Relaxed structures: Ge2SbAsTe5

Biaxial strain was applied to Ge2SbAsTe5 in the (0001) plane. Positive strain is tensile. Indices refer to the conventional cell of the ordered crystal (P3m1). The atoms and the rest of the lattice relaxed, so that the only stress is the imposed one.

Ge2SbAsTe5 (P3m1), -1.5% biaxial strain in the (0001) plane, relaxed in rev-vdW-DF2 (VASP):
{"group": "P3m1", "cell": {"a": 4.149, "c": 17.162}, "sites": [["As", "1a", 0, 0, 0.8162], ["Ge", "1b", "1/3", "2/3", 0.6082], ["Ge", "1c", "2/3", "1/3", 0.4019], ["Sb", "1a", 0, 0, 0.1796], ["Te", "1a", 0, 0, 0.5039], ["Te", "1b", "1/3", "2/3", 0.3006], ["Te", "1b", "1/3", "2/3", 0.9064], ["Te", "1c", "2/3", "1/3", 0.0753], ["Te", "1c", "2/3", "1/3", 0.708]]}

Ge2SbAsTe5 (P3m1), -0.75% biaxial strain in the (0001) plane, relaxed in rev-vdW-DF2 (VASP):
{"group": "P3m1", "cell": {"a": 4.181, "c": 17.026}, "sites": [["As", "1a", 0, 0, 0.8169], ["Ge", "1b", "1/3", "2/3", 0.6085], ["Ge", "1c", "2/3", "1/3", 0.4017], ["Sb", "1a", 0, 0, 0.179], ["Te", "1a", 0, 0, 0.5038], ["Te", "1b", "1/3", "2/3", 0.3], ["Te", "1b", "1/3", "2/3", 0.9071], ["Te", "1c", "2/3", "1/3", 0.0746], ["Te", "1c", "2/3", "1/3", 0.7085]]}

Ge2SbAsTe5 (P3m1), +0.75% biaxial strain in the (0001) plane, relaxed in rev-vdW-DF2 (VASP):
{"group": "P3m1", "cell": {"a": 4.244, "c": 16.763}, "sites": [["As", "1a", 0, 0, 0.8182], ["Ge", "1b", "1/3", "2/3", 0.609], ["Ge", "1c", "2/3", "1/3", 0.4014], ["Sb", "1a", 0, 0, 0.1779], ["Te", "1a", 0, 0, 0.5036], ["Te", "1b", "1/3", "2/3", 0.299], ["Te", "1b", "1/3", "2/3", 0.9083], ["Te", "1c", "2/3", "1/3", 0.0733], ["Te", "1c", "2/3", "1/3", 0.7093]]}

Ge2SbAsTe5 (P3m1), +1.5% biaxial strain in the (0001) plane, relaxed in rev-vdW-DF2 (VASP):
{"group": "P3m1", "cell": {"a": 4.276, "c": 16.633}, "sites": [["As", "1a", 0, 0, 0.8189], ["Ge", "1b", "1/3", "2/3", 0.6093], ["Ge", "1c", "2/3", "1/3", 0.4013], ["Sb", "1a", 0, 0, 0.1773], ["Te", "1a", 0, 0, 0.5036], ["Te", "1b", "1/3", "2/3", 0.2985], ["Te", "1b", "1/3", "2/3", 0.9088], ["Te", "1c", "2/3", "1/3", 0.0726], ["Te", "1c", "2/3", "1/3", 0.7096]]}

Ge2SbAsTe5 (P3m1), +1.5% biaxial strain in the (0001) plane, other dimensions held, relaxed in rev-vdW-DF2 (VASP):
{"group": "P3m1", "cell": {"a": 4.276, "c": 16.895}, "sites": [["As", "1a", 0, 0, 0.8167], ["Ge", "1b", "1/3", "2/3", 0.6085], ["Ge", "1c", "2/3", "1/3", 0.4017], ["Sb", "1a", 0, 0, 0.1795], ["Te", "1a", 0, 0, 0.5035], ["Te", "1b", "1/3", "2/3", 0.2999], ["Te", "1b", "1/3", "2/3", 0.9056], ["Te", "1c", "2/3", "1/3", 0.0763], ["Te", "1c", "2/3", "1/3", 0.7082]]}
